Relaxed structures: As2Te5

In As2Te5, every Te atom was replaced by S or Se. Each began in the structure of As2Te5, and the atoms and the lattice relaxed within its symmetry.

As2Te5 (C2/m), relaxed in rev-vdW-DF2 (VASP):
{"group": "C2/m", "cell": {"a": 14.067, "b": 4.09, "c": 9.427, "beta": 127.7}, "sites": [["As", "4i", 0.2013, 0.5, 0.8458], ["Te", "2a", 0, 0, 0], ["Te", "4i", 0.0302, 0.5, 0.2615], ["Te", "4i", 0.1748, 0, 0.6339]]}

As2Se5 (C2/m), held on the lattice of As2Te5, relaxed in rev-vdW-DF2 (VASP):
{"group": "C2/m", "cell": {"a": 14.065, "b": 4.09, "c": 9.426, "beta": 127.67}, "sites": [["As", "4i", 0.1836, 0.5, 0.8441], ["Se", "2a", 0, 0, 0], ["Se", "4i", 0.0142, 0.5, 0.2079], ["Se", "4i", 0.1527, 0, 0.6598]]}
